Crystal record: In2Ga2N3As (P3m1)

The starting structure is that of GaN (P6_3mc), with 1/2 of the Ga replaced by In and 1/4 of the N replaced by As in one ordered arrangement.

How was it computed?
Our DFT code relaxed the cell in r2SCAN+D3(BJ), with our DFT code's soft PAW datasets, plane waves to 500 eV, Gaussian smearing of 0.1 eV. A copy was also relaxed with PBE+D3(BJ) (our DFT code).

Computing times, on virtual CPUs of a shared Intel Xeon (Granite Rapids) server
Method | k-points | One run
r2SCAN+D3(BJ) (our DFT code) | 13×13×3 | 3.1 min on 1 CPU
r2SCAN+D3(BJ) (VASP) | 13×13×3 | not given
PBE+D3(BJ) (our DFT code) | 13×13×3 | 97 s on 1 CPU
r2SCAN+rVV10 (VASP) | 13×13×3 | not given
One run is the wall time to compute the 8-atom cell from scratch, at fixed geometry with those k-points, plus any analysis of its bands, orbitals and charges, which differs between methods.

A machine-learned potential finds that this structure, once disturbed, distorts and gains at least 74 meV per atom. The density of states is a broadened average over interpolated bands, and can be 20% or more from the value at the Fermi level itself. A review of the runs doubts the density of states, as the k-mesh, or the interpolation on it, may be too coarse.

Where are the atoms?
{"space_group": "P3m1 (No. 156)", "abc_angstrom": [3.22, 3.22, 14.348], "angles": [90, 90, 120], "sites": [["N", "1c", 0.6667, 0.3333, 0.3836], ["N", "1b", 0.3333, 0.6667, 0.2046], ["N", "1c", 0.6667, 0.3333, 0.9895], ["Ga", "1c", 0.6667, 0.3333, 0.2484], ["Ga", "1b", 0.3333, 0.6667, 0.4291], ["As", "1b", 0.3333, 0.6667, 0.6023], ["In", "1c", 0.6667, 0.3333, 0.8389], ["In", "1b", 0.3333, 0.6667, 0.0535]]}

What does the calculation predict?
Method | Formation energy (eV/atom) | Volume per atom (Å³) | Density of states at E_F (states/eV per atom)
r2SCAN+D3(BJ) | −0.153 | 16.10 | 0.15
PBE+D3(BJ) | −0.034 | 16.17 | 0.21

It has no band gap in r2SCAN+D3(BJ).